InGaSSe (P-3m1)

The starting structure is that of InSe (P6_3/mmc), with 1/2 of the In replaced by Ga and 1/2 of the Se replaced by S in one ordered arrangement.

Structure relaxed by PBE+D3(BJ) in the program GPAW. Also run on that structure: the hybrid HSEsol (VASP) and r2SCAN+rVV10 (VASP).

Computing times, on virtual CPUs of a shared server
Method | k-points | One run
PBE+D3(BJ) (GPAW) | 8×8×2 | 2.4 min on 2 CPUs
r2SCAN+rVV10 (VASP) | 8×8×2 | not given
HSEsol (VASP) | 5×5×1 | not given
One run is the wall time to compute the 8-atom cell from scratch, at fixed geometry with those k-points, plus any analysis of its bands, orbitals and charges, which differs between methods.

The formation energy's elemental references include the S8 molecule.

Property | Method and value
Band gap (eV) | PBE+D3(BJ) gives 0.64, HSEsol gives 1.38, r2SCAN+rVV10 gives 1.02
Formation energy (eV/atom) | PBE+D3(BJ) gives −0.554
Volume per atom (Å³) | PBE+D3(BJ) gives 25.21
Bulk modulus (GPa) | PBE+D3(BJ) gives 31
Harmonic-mean electron mass (m_e) | r2SCAN+rVV10 gives 0.155
Harmonic-mean hole mass (m_e) | r2SCAN+rVV10 gives 0.28
Shear modulus (GPa) | PBE+D3(BJ) gives 18
Highest TO phonon at Γ (cm⁻¹) | PBE+D3(BJ) gives 315

In PBE+D3(BJ) the gap is direct; the valence edge is mainly S p and Se p.

At 0 K, PBE+D3(BJ) finds no imaginary vibration at the zone centre.

The crystal is trigonal, P-3m1 (No. 164), with a = 3.801 Å, c = 16.113 Å. Its sites are S 2d (2/3, 1/3, 0.4068); Ga 2d (1/3, 2/3, 0.3443); Se 2d (2/3, 1/3, 0.0944); In 2d (1/3, 2/3, 0.1819).